Relaxed structures: Ba2MgPtO6

In Ba2MgPtO6, one Mg atom in 4 was replaced by Zn or Sn. All runs used one cell of 40 atoms, in which the atoms and the lattice relaxed.

Ba2MgPtO6 (Fm-3m), relaxed in r2SCAN+SOC:
{"group": "Fm-3m", "cell": {"a": 8.092}, "sites": [["Ba", "8c", 0.25, 0.25, 0.25], ["Mg", "4a", 0, 0, 0], ["O", "24e", 0, 0, 0.258], ["Pt", "4b", 0, 0, 0.5]]}

Ba2MgPtO6 (Fm-3m), relaxed in HSE06:
{"group": "Fm-3m", "cell": {"a": 8.063}, "sites": [["Ba", "8c", 0.25, 0.25, 0.25], ["Mg", "4a", 0, 0, 0], ["O", "24e", 0, 0, 0.2587], ["Pt", "4b", 0, 0, 0.5]]}

Zn substituting for Mg in Ba2MgPtO6 (Fm-3m), 1 in 4, relaxed in r2SCAN:
{"group": "Pm-3m", "cell": {"a": 8.09}, "sites": [["Ba", "8g", 0.2494, 0.2494, 0.2494], ["Mg", "3c", 0, 0.5, 0.5], ["O", "6e", 0, 0, 0.2568], ["O", "6f", 0.2575, 0.5, 0.5], ["O", "12h", 0, 0.2425, 0.5], ["Pt", "1b", 0.5, 0.5, 0.5], ["Pt", "3d", 0, 0, 0.5], ["Zn", "1a", 0, 0, 0]]}

Zn substituting for Mg in Ba2MgPtO6 (Fm-3m), 1 in 4, relaxed in PBEsol:
{"group": "Pm-3m", "cell": {"a": 8.041}, "sites": [["Ba", "8g", 0.2494, 0.2494, 0.2494], ["Mg", "3c", 0, 0.5, 0.5], ["O", "6e", 0, 0, 0.2561], ["O", "6f", 0.257, 0.5, 0.5], ["O", "12h", 0, 0.2429, 0.5], ["Pt", "1b", 0.5, 0.5, 0.5], ["Pt", "3d", 0, 0, 0.5], ["Zn", "1a", 0, 0, 0]]}

Zn substituting for Mg in Ba2MgPtO6 (Fm-3m), 1 in 4, relaxed in r2SCAN+SOC:
{"group": "Pm-3m", "cell": {"a": 8.095}, "sites": [["Ba", "8g", 0.2494, 0.2494, 0.2494], ["Mg", "3c", 0, 0.5, 0.5], ["O", "6e", 0, 0, 0.2574], ["O", "6f", 0.2581, 0.5, 0.5], ["O", "12h", 0, 0.2419, 0.5], ["Pt", "1b", 0.5, 0.5, 0.5], ["Pt", "3d", 0, 0, 0.5], ["Zn", "1a", 0, 0, 0]]}

Zn substituting for Mg in Ba2MgPtO6 (Fm-3m), 1 in 4, relaxed in HSE06 (doubtful: the cells may be in different spin or electronic states, so their differences needn't come from the stated change):
{"group": "Pm-3m", "cell": {"a": 8.076}, "sites": [["Ba", "8g", 0.2468, 0.2468, 0.2468], ["Mg", "3c", 0, 0.5, 0.5], ["O", "6e", 0, 0, 0.2561], ["O", "6f", 0.2567, 0.5, 0.5], ["O", "12h", 0, 0.238, 0.5], ["Pt", "1b", 0.5, 0.5, 0.5], ["Pt", "3d", 0, 0, 0.5], ["Zn", "1a", 0, 0, 0]]}

Sn substituting for Mg in Ba2MgPtO6 (Fm-3m), 1 in 4, relaxed in r2SCAN:
{"group": "Pm-3m", "cell": {"a": 8.11}, "sites": [["Ba", "8g", 0.2536, 0.2536, 0.2536], ["Mg", "3c", 0, 0.5, 0.5], ["O", "6e", 0, 0, 0.2519], ["O", "6f", 0.2564, 0.5, 0.5], ["O", "12h", 0, 0.2422, 0.5], ["Pt", "1b", 0.5, 0.5, 0.5], ["Pt", "3d", 0, 0, 0.5], ["Sn", "1a", 0, 0, 0]]}

Sn substituting for Mg in Ba2MgPtO6 (Fm-3m), 1 in 4, relaxed in PBEsol:
{"group": "Pm-3m", "cell": {"a": 8.066}, "sites": [["Ba", "8g", 0.254, 0.254, 0.254], ["Mg", "3c", 0, 0.5, 0.5], ["O", "6e", 0, 0, 0.2526], ["O", "6f", 0.2561, 0.5, 0.5], ["O", "12h", 0, 0.2427, 0.5], ["Pt", "1b", 0.5, 0.5, 0.5], ["Pt", "3d", 0, 0, 0.5], ["Sn", "1a", 0, 0, 0]]}

Sn substituting for Mg in Ba2MgPtO6 (Fm-3m), 1 in 4, relaxed in r2SCAN+SOC:
{"group": "Pm-3m", "cell": {"a": 8.116}, "sites": [["Ba", "8g", 0.2539, 0.2539, 0.2539], ["Mg", "3c", 0, 0.5, 0.5], ["O", "6e", 0, 0, 0.2521], ["O", "6f", 0.257, 0.5, 0.5], ["O", "12h", 0, 0.2416, 0.5], ["Pt", "1b", 0.5, 0.5, 0.5], ["Pt", "3d", 0, 0, 0.5], ["Sn", "1a", 0, 0, 0]]}

Sn substituting for Mg in Ba2MgPtO6 (Fm-3m), 1 in 4, relaxed in HSE06 (doubtful: the cells may be in different spin or electronic states, so their differences needn't come from the stated change):
{"group": "Pm-3m", "cell": {"a": 8.088}, "sites": [["Ba", "8g", 0.2536, 0.2536, 0.2536], ["Mg", "3c", 0, 0.5, 0.5], ["O", "6e", 0, 0, 0.252], ["O", "6f", 0.254, 0.5, 0.5], ["O", "12h", 0, 0.238, 0.5], ["Pt", "1b", 0.5, 0.5, 0.5], ["Pt", "3d", 0, 0, 0.5], ["Sn", "1a", 0, 0, 0]]}
